Crystal record: Cs6BiSbTe6 (R3m)

This crystal was modelled from Cs3SbTe3 (R3m) by replacing 50% of the Sb by Bi in an ordered pattern.

How was it computed?
The geometry is from HSE06 (VASP, 450 eV cutoff) under symmetry constraints. Values from r2SCAN (VASP) and the machine-learned potential MACE-MPA-0+D3(BJ) follow a separate relaxation.

Computing times, on virtual CPUs of a shared AMD EPYC server
Method | k-points | One run
HSE06 (VASP) | 2×2×2 | not given
r2SCAN (VASP) | 3×3×3 | not given
r2SCAN+rVV10 (VASP) | 3×3×3 | not given
TASK (GPAW) | 3×3×3 | 5.5 min on 2 CPUs
B3LYP (VASP) | 2×2×2 | not given
MACE-MPA-0+D3(BJ) | n/a | under 1 s on 1 CPU
One run is the wall time to compute the 14-atom cell from scratch, at fixed geometry with those k-points, plus any analysis of its bands, orbitals and charges, which differs between methods. Semilocal runs correct the energies, forces and stresses of HSE06 (VASP) for a coarse k-mesh, and a single run's time leaves them out.

Spin-orbit coupling is left out of the properties listed below, though the crystal holds Bi, Sb and Te. The HSE06 k-mesh is coarse, which can put its gap about 0.05 eV off.

Where are the atoms?
The crystal is trigonal, R3m (No. 160, hexagonal axes), with a = 12.482 Å, c = 15.606 Å. Its sites are Bi 3a (0, 0, 0.8243); Sb 3a (0, 0, 0.3210); Te 9b (0.5460, 0.0920, 0.0820), 9b (0.2341, 0.1171, 0.2478); Cs 9b (0.2895, 0.1447, 0.0011), 9b (0.1914, 0.3828, 0.1655).

What does the calculation predict?
Band gap (eV): HSE06 gives 1.82, r2SCAN gives 1.28
Formation energy (eV/atom): HSE06 gives −0.883, r2SCAN gives −0.956, MACE-MPA-0+D3(BJ) gives −0.766
Volume per atom (Å³): HSE06 gives 50.13, r2SCAN gives 49.18, MACE-MPA-0+D3(BJ) gives 47.10
Bulk modulus (GPa): MACE-MPA-0+D3(BJ) gives 11
Harmonic-mean electron mass (m_e): HSE06 gives 0.507, r2SCAN gives 0.509
Harmonic-mean hole mass (m_e): HSE06 gives 1.32, r2SCAN gives 1.30

In HSE06 the gap is direct in this ordered cell; the valence edge is mainly Te p. TASK in the program GPAW disagrees on the harmonic-mean electron mass, giving 0.651 m_e.

What is known of its stability?
At 0 K, MACE-MPA-0+D3(BJ) finds no imaginary vibration at the zone centre.